Relaxed structures from a DFT study of Mo on C's site in SiC (F-43m); Mo relaxed off the site

They can include metastable forms, forms that only their symmetry keeps from distorting, and reference structures, such as a clean host or a free molecule. Many lattices were held, and may come from another functional.

A supercell with the defect (31 C, 1 Mo and 32 Si atoms, charge +2), relaxed in r2SCAN:
64
Lattice="0 8.7081 0 -8.7081 0 0 0 0 8.7081" pbc="T T T"
Si -8.636 0.074 0.073
C -3.259 1.085 1.084
C -5.452 3.258 1.092
C -1.169 3.336 1.056
C -3.269 5.441 1.07
C -7.625 5.451 1.084
C -5.374 7.542 1.056
C -1.073 7.637 1.105
Mo -7.072 1.638 1.637
Si -4.306 2.172 2.171
Si -6.538 4.404 2.171
Si -2.222 4.399 2.18
Si -4.311 6.488 2.18
Si -0.023 6.52 2.177
Si -2.19 8.687 2.177
Si -0.37 2.36 2.359
Si -6.349 8.34 2.36
C -5.452 1.093 3.257
C -1.169 1.057 3.335
C -7.617 3.258 3.257
C -3.272 3.271 3.269
C -5.44 5.438 3.269
C -1.104 5.442 3.266
C -7.653 7.542 3.335
C -3.268 7.606 3.267
Si -6.538 2.172 4.403
Si -2.222 2.181 4.398
Si -4.35 4.36 4.359
Si -0.031 4.365 4.364
Si -6.529 6.488 4.398
Si -2.175 6.535 4.37
Si -4.345 8.679 4.364
Si -0.008 8.703 4.38
C -7.625 1.085 5.45
C -3.269 1.071 5.44
C -5.44 3.271 5.437
C -1.104 3.268 5.441
C -7.639 5.441 5.44
C -3.265 5.445 5.444
C -5.443 7.606 5.441
C -1.088 7.622 5.455
Si -2.159 -0.001 6.55
Si -4.311 2.181 6.487
Si -0.023 2.178 6.519
Si -6.529 4.399 6.487
Si -2.175 4.372 6.534
Si -4.339 6.535 6.534
Si -0.003 6.551 6.55
Si -6.532 8.687 6.519
C -5.374 1.057 7.54
C -7.653 3.336 7.54
C -1.073 1.106 7.636
C -3.268 3.268 7.605
C -5.443 5.442 7.605
C -1.088 5.456 7.621
C -7.604 7.637 7.636
C -3.254 7.622 7.621
Si -6.35 2.36 8.339
Si -2.19 2.178 8.686
Si -4.345 4.365 8.678
Si -0.008 4.381 8.701
Si -6.532 6.52 8.686
Si -2.159 6.551 8.706
Si -4.329 8.703 8.701

A supercell with the defect (107 C, 1 Mo and 108 Si atoms, charge +2), relaxed in r2SCAN:
216
Lattice="0 13.0622 0 -13.0622 0 0 0 0 13.0622" pbc="T T T"
Si -2.162 10.9 0.007
Si -12.989 0.073 0.073
C -7.61 1.08 1.081
C -3.267 1.092 1.092
C -9.808 3.254 1.091
C -5.444 3.266 1.086
C -1.178 3.347 1.06
C -7.627 5.435 1.083
C -11.982 5.452 1.081
C -3.296 5.471 1.08
C -9.796 7.618 1.086
C -5.444 7.619 1.084
C -1.093 7.623 1.087
C -11.971 9.796 1.092
C -7.591 9.766 1.08
C -3.26 9.802 1.09
C -9.716 11.884 1.06
C -5.44 11.969 1.087
C -1.069 11.993 1.114
Mo -11.429 1.633 1.634
Si -8.653 2.17 2.17
Si -4.36 2.178 2.178
Si -10.892 4.41 2.17
Si -6.528 4.357 2.172
Si -2.243 4.417 2.184
Si -8.706 6.534 2.172
Si -4.37 6.544 2.178
Si -0.011 6.545 2.177
Si -10.884 8.702 2.178
Si -6.518 8.692 2.178
Si -2.186 8.706 2.178
Si -8.645 10.819 2.184
Si -4.356 10.876 2.178
Si -0.018 10.858 2.181
Si -2.204 13.044 2.181
Si -6.517 13.051 2.177
Si -0.379 2.361 2.361
Si -10.701 12.684 2.361
C -9.808 1.091 3.255
C -5.444 1.086 3.267
C -1.178 1.06 3.347
C -11.971 3.254 3.255
C -7.62 3.266 3.266
C -3.279 3.273 3.273
C -9.797 5.443 3.266
C -5.45 5.444 3.264
C -1.1 5.451 3.265
C -11.977 7.618 3.267
C -7.619 7.612 3.264
C -3.273 7.619 3.267
C -9.789 9.783 3.273
C -5.443 9.789 3.267
C -1.098 9.785 3.273
C -12.002 11.884 3.347
C -7.611 11.962 3.265
C -3.277 11.964 3.273
Si -10.892 2.17 4.409
Si -6.528 2.173 4.356
Si -2.243 2.184 4.417
Si -8.707 4.355 4.355
Si -4.369 4.362 4.362
Si -0.032 4.369 4.369
Si -10.89 6.534 4.356
Si -6.533 6.529 4.357
Si -2.19 6.541 4.364
Si -8.7 8.693 4.362
Si -4.356 8.706 4.36
Si -0.008 8.699 4.361
Si -10.878 10.819 4.417
Si -6.522 10.872 4.364
Si -2.185 10.877 4.36
Si -8.693 13.03 4.369
Si -0.012 13.05 4.387
Si -4.363 13.054 4.361
C -7.627 1.083 5.436
C -9.797 3.266 5.443
C -5.45 3.264 5.444
C -11.979 5.435 5.436
C -7.623 5.439 5.439
C -3.274 5.444 5.445
C -9.798 7.612 5.444
C -5.445 7.617 5.443
C -1.096 7.618 5.447
C -7.618 9.788 5.445
C -3.269 9.793 5.448
C -5.444 11.966 5.447
C -11.982 1.08 5.452
C -3.296 1.08 5.471
C -1.1 3.265 5.451
C -11.983 9.766 5.471
C -9.797 11.962 5.451
C -1.097 11.965 5.454
Si -8.706 2.173 6.534
Si -4.37 2.178 6.544
Si -0.011 2.178 6.545
Si -10.89 4.357 6.534
Si -6.533 4.357 6.529
Si -2.19 4.364 6.54
Si -8.705 6.529 6.529
Si -4.358 6.535 6.535
Si -0.01 6.534 6.534
Si -10.884 8.692 6.544
Si -6.527 8.704 6.535
Si -2.181 8.71 6.539
Si -8.698 10.872 6.54
Si -4.352 10.881 6.539
Si -0.006 10.876 6.544
Si -10.885 13.051 6.545
Si -6.528 13.053 6.534
Si -2.186 13.056 6.544
C -9.796 1.086 7.618
C -5.444 1.084 7.619
C -1.093 1.087 7.623
C -11.977 3.266 7.618
C -7.619 3.264 7.612
C -3.273 3.267 7.619
C -9.798 5.444 7.612
C -5.445 5.443 7.617
C -1.096 5.447 7.618
C -11.979 7.619 7.619
C -7.619 7.617 7.617
C -3.268 7.621 7.622
C -9.796 9.789 7.619
C -5.441 9.794 7.622
C -1.092 9.797 7.628
C -11.975 11.969 7.623
C -7.615 11.966 7.618
C -3.265 11.97 7.628
Si -10.884 2.178 8.702
Si -6.518 2.178 8.692
Si -2.186 2.179 8.706
Si -8.7 4.362 8.693
Si -4.356 4.36 8.706
Si -0.008 4.362 8.699
Si -10.884 6.544 8.692
Si -6.527 6.535 8.704
Si -2.181 6.539 8.71
Si -8.702 8.706 8.706
Si -4.351 8.711 8.711
Si -0.002 8.713 8.713
Si -10.884 10.876 8.706
Si -6.523 10.881 8.71
Si -2.175 10.888 8.719
Si -8.701 13.054 8.699
Si -4.349 13.06 8.713
Si -0.002 13.06 8.71
C -11.971 1.092 9.796
C -7.591 1.08 9.766
C -3.26 1.089 9.802
C -9.789 3.273 9.783
C -5.443 3.267 9.789
C -1.098 3.273 9.785
C -7.618 5.444 9.789
C -3.269 5.448 9.794
C -11.983 5.471 9.766
C -9.796 7.619 9.789
C -5.441 7.621 9.794
C -1.092 7.628 9.797
C -11.973 9.802 9.802
C -7.614 9.793 9.794
C -3.262 9.8 9.8
C -9.789 11.964 9.785
C -5.434 11.97 9.797
C -1.081 11.981 9.808
Si -8.645 2.184 10.819
Si -10.878 4.417 10.819
Si -2.162 0.007 10.9
Si -4.356 2.179 10.876
Si -0.018 2.181 10.858
Si -6.522 4.364 10.872
Si -2.185 4.36 10.877
Si -8.698 6.541 10.872
Si -4.352 6.539 10.881
Si -0.006 6.545 10.876
Si -10.884 8.706 10.876
Si -6.523 8.71 10.881
Si -2.175 8.719 10.887
Si -13.055 10.9 10.9
Si -8.702 10.877 10.877
Si -4.343 10.888 10.887
Si -10.881 13.044 10.858
Si -6.518 13.056 10.876
C -9.716 1.06 11.884
C -12.002 3.347 11.884
C -5.44 1.087 11.969
C -1.069 1.114 11.994
C -7.611 3.265 11.962
C -3.277 3.273 11.965
C -5.444 5.447 11.967
C -9.797 5.451 11.962
C -1.097 5.453 11.965
C -11.975 7.623 11.969
C -7.615 7.618 11.967
C -3.265 7.628 11.97
C -9.789 9.785 11.965
C -5.434 9.797 11.97
C -1.081 9.807 11.981
C -11.949 11.993 11.994
C -7.609 11.965 11.965
C -3.255 11.981 11.981
Si -10.701 2.361 12.683
Si -2.204 2.181 13.044
Si -8.693 4.369 13.03
Si -0.012 4.387 13.05
Si -10.881 10.858 13.044
Si -8.675 13.05 13.05
Si -6.517 2.178 13.051
Si -4.363 4.362 13.054
Si -10.885 6.545 13.051
Si -6.528 6.534 13.052
Si -2.186 6.545 13.056
Si -8.701 8.699 13.054
Si -4.349 8.713 13.06
Si -0.002 8.71 13.06
Si -6.518 10.876 13.056
Si -4.352 13.06 13.06

A supercell with the defect (31 C, 1 Mo and 32 Si atoms, charge +2), relaxed in HSE06 with r2SCAN's correction to the forces for the k-mesh:
64
Lattice="0 8.6873 0 -8.6873 0 0 0 0 8.6873" pbc="T T T"
Si -8.615 0.075 0.072
C -3.253 1.081 1.081
C -5.444 3.246 1.087
C -1.166 3.325 1.053
C -7.609 5.436 1.081
C -3.264 5.426 1.065
C -5.365 7.524 1.053
C -1.072 7.618 1.101
Mo -7.053 1.637 1.635
Si -4.298 2.167 2.163
Si -6.523 4.392 2.163
Si -2.218 4.388 2.171
Si -4.302 6.472 2.171
Si -0.024 6.505 2.169
Si -2.185 8.666 2.169
Si -0.37 2.357 2.355
Si -6.332 8.32 2.355
C -5.445 1.088 3.246
C -7.602 3.245 3.245
C -1.167 1.052 3.326
C -3.266 3.26 3.26
C -5.43 5.424 3.26
C -1.104 5.426 3.257
C -7.638 7.523 3.326
C -3.264 7.586 3.257
Si -4.34 4.35 4.346
Si -0.03 4.353 4.349
Si -4.337 8.659 4.349
Si -6.523 2.167 4.389
Si -2.218 2.175 4.385
Si -6.515 6.472 4.385
Si -2.171 6.519 4.357
Si -0.008 8.682 4.367
C -7.609 1.081 5.437
C -3.264 1.065 5.426
C -5.43 3.26 5.424
C -1.104 3.257 5.426
C -7.625 5.426 5.426
C -3.26 5.43 5.43
C -5.433 7.586 5.426
C -1.088 7.602 5.441
Si -4.301 2.175 6.469
Si -0.024 2.173 6.502
Si -6.515 4.389 6.469
Si -2.171 4.361 6.516
Si -4.329 6.519 6.516
Si -0.004 6.535 6.532
Si -6.517 8.666 6.502
Si -2.154 8.686 6.532
C -5.364 1.052 7.523
C -7.638 3.326 7.523
C -1.072 1.1 7.618
C -3.264 3.257 7.586
C -5.433 5.426 7.587
C -1.088 5.441 7.603
C -7.59 7.618 7.618
C -3.249 7.602 7.603
Si -6.33 2.36 8.315
Si -2.185 2.173 8.663
Si -4.336 4.354 8.657
Si -0.008 4.37 8.679
Si -6.517 6.505 8.663
Si -2.154 6.536 8.684
Si -4.32 8.682 8.679

A supercell with the defect (31 C, 1 Mo and 32 Si atoms, charge +2), relaxed in PBEsol with r2SCAN's correction to the forces for the k-mesh:
64
Lattice="0 8.7165 0 -8.7165 0 0 0 0 8.7165" pbc="T T T"
Si -8.623 0.096 0.092
C -1.174 3.341 1.049
C -5.378 7.546 1.049
C -3.264 1.083 1.083
C -5.469 3.25 1.095
C -3.277 5.442 1.066
C -7.636 5.456 1.083
C -1.071 7.648 1.102
Mo -7.058 1.66 1.668
Si -4.31 2.173 2.17
Si -6.547 4.409 2.17
Si -2.225 4.403 2.179
Si -4.316 6.494 2.179
Si -0.026 6.528 2.174
Si -2.191 8.693 2.174
Si -0.378 2.364 2.358
Si -6.355 8.341 2.358
C -5.465 1.093 3.256
C -1.173 1.051 3.338
C -7.627 3.254 3.255
C -3.277 3.271 3.271
C -5.448 5.442 3.271
C -1.108 5.445 3.268
C -7.669 7.546 3.338
C -3.275 7.611 3.268
Si -6.546 2.173 4.406
Si -2.225 2.183 4.399
Si -4.355 4.365 4.36
Si -0.032 4.366 4.363
Si -6.536 6.495 4.399
Si -2.177 6.542 4.373
Si -4.353 8.687 4.363
Si -0.008 8.711 4.381
C -3.275 1.067 5.444
C -5.448 3.272 5.441
C -1.108 3.268 5.445
C -7.652 5.445 5.444
C -3.271 5.448 5.448
C -5.451 7.611 5.445
C -7.636 1.083 5.456
C -1.091 7.628 5.46
Si -4.317 2.183 6.49
Si -0.026 2.179 6.524
Si -6.536 4.402 6.49
Si -2.178 4.376 6.538
Si -4.343 6.541 6.538
Si -6.54 8.693 6.524
Si -2.158 -0.001 6.557
Si -0.003 6.561 6.557
C -5.38 1.052 7.545
C -7.668 3.339 7.545
C -1.07 1.103 7.649
C -3.276 3.268 7.611
C -5.452 5.444 7.611
C -1.092 5.46 7.627
C -7.617 7.649 7.649
C -3.259 7.628 7.627
Si -6.362 2.357 8.341
Si -2.192 2.179 8.689
Si -4.357 4.362 8.683
Si -0.008 4.385 8.706
Si -6.54 6.527 8.689
Si -2.16 6.56 8.711
Si -4.335 8.711 8.706
